Relaxed structures: HfTiZr2S8

Biaxial strain was applied to HfTiZr2S8 in the (100) plane. Positive strain is tensile. Indices refer to the conventional cell of the ordered crystal (C222). On the tetragonal axes of the simpler crystal in which Ti and Hf aren't told apart, (100) is of the type {110}. The atoms and the rest of the lattice relaxed, so that the only stress is the imposed one.

HfTiZr2S8 (C222), -1.5% biaxial strain in the (100) plane, relaxed in PBE (VASP):
{"group": "C222", "cell": {"a": 7.181, "b": 10.94, "c": 6.987}, "sites": [["Hf", "2d", 0, 0, 0.5], ["S", "4g", 0, 0.2805, 0], ["S", "4h", 0, 0.2294, 0.5], ["S", "8l", 0.2464, 0.4827, 0.7541], ["Ti", "2b", 0, 0.5, 0], ["Zr", "4k", 0.25, 0.25, 0.7508]]}

HfTiZr2S8 (C222), +1.5% biaxial strain in the (100) plane, relaxed in PBE (VASP):
{"group": "C222", "cell": {"a": 7.002, "b": 11.273, "c": 7.2}, "sites": [["Hf", "2b", 0, 0.5, 0], ["S", "4g", 0, 0.2768, 0], ["S", "4h", 0, 0.2136, 0.5], ["S", "8l", 0.2473, 0.0232, 0.7451], ["Ti", "2d", 0, 0, 0.5], ["Zr", "4k", 0.25, 0.25, 0.7493]]}

HfTiZr2S8 (C222), +3% biaxial strain in the (100) plane, relaxed in PBE (VASP):
{"group": "C222", "cell": {"a": 6.91, "b": 11.44, "c": 7.306}, "sites": [["Hf", "2d", 0, 0, 0.5], ["S", "4g", 0, 0.2892, 0], ["S", "4h", 0, 0.2202, 0.5], ["S", "8l", 0.2477, 0.4739, 0.7552], ["Ti", "2b", 0, 0.5, 0], ["Zr", "4k", 0.25, 0.25, 0.7506]]}

HfTiZr2S8 (C222), +3% biaxial strain in the (100) plane, other dimensions held, relaxed in PBE (VASP):
{"group": "C222", "cell": {"a": 7.092, "b": 11.44, "c": 7.306}, "sites": [["Hf", "2d", 0, 0, 0.5], ["S", "4g", 0, 0.2894, 0], ["S", "4h", 0, 0.2203, 0.5], ["S", "8l", 0.2478, 0.4735, 0.7544], ["Ti", "2b", 0, 0.5, 0], ["Zr", "4k", 0.25, 0.25, 0.7502]]}
